Relaxed structures: Li4CoF7

Biaxial strain was applied to Li4CoF7 in the (001) plane. Positive strain is tensile. Indices refer to the conventional cell of the ordered crystal (F-43m). The atoms and the rest of the lattice relaxed, so that the only stress is the imposed one.

Li4CoF7 (F-43m), -0.75% biaxial strain in the (001) plane, spin-polarized, relaxed in PBE (VASP) (doubtful: the cells may differ in a second way, such as a distortion that only some of them made, so their differences needn't come from the stated change):
{"group": "I-4m2", "cell": {"a": 5.871, "c": 8.467}, "sites": [["Co", "2a", 0, 0, 0], ["F", "2d", 0, 0.5, 0.75], ["F", "4e", 0, 0, 0.2352], ["F", "8g", 0.2348, 0.2348, 0], ["Li", "8i", 0, 0.2514, 0.6286]]}

Li4CoF7 (F-43m), +0.75% biaxial strain in the (001) plane, spin-polarized, relaxed in PBE (VASP) (doubtful: the cells may differ in a second way, such as a distortion that only some of them made, so their differences needn't come from the stated change):
{"group": "I-4m2", "cell": {"a": 5.96, "c": 8.275}, "sites": [["Co", "2a", 0, 0, 0], ["F", "2d", 0, 0.5, 0.75], ["F", "4e", 0, 0, 0.2409], ["F", "8g", 0.2317, 0.2317, 0], ["Li", "8i", 0, 0.2543, 0.6259]]}

Li4CoF7 (F-43m), +1.5% biaxial strain in the (001) plane, spin-polarized, relaxed in PBE (VASP) (doubtful: the cells may differ in a second way, such as a distortion that only some of them made, so their differences needn't come from the stated change):
{"group": "I-4m2", "cell": {"a": 6.004, "c": 8.175}, "sites": [["Co", "2a", 0, 0, 0], ["F", "2d", 0, 0.5, 0.75], ["F", "4e", 0, 0, 0.2335], ["F", "8g", 0.2353, 0.2353, 0], ["Li", "8i", 0, 0.2583, 0.6221]]}

Li4CoF7 (F-43m), +1.5% biaxial strain in the (001) plane, other dimensions held, spin-polarized, relaxed in PBE (VASP) (doubtful: the cells may differ in a second way, such as a distortion that only some of them made, so their differences needn't come from the stated change):
{"group": "I-4m2", "cell": {"a": 6.004, "c": 8.365}, "sites": [["Co", "2a", 0, 0, 0], ["F", "2d", 0, 0.5, 0.75], ["F", "4e", 0, 0, 0.2284], ["F", "8g", 0.2364, 0.2364, 0], ["Li", "8i", 0, 0.2576, 0.6238]]}
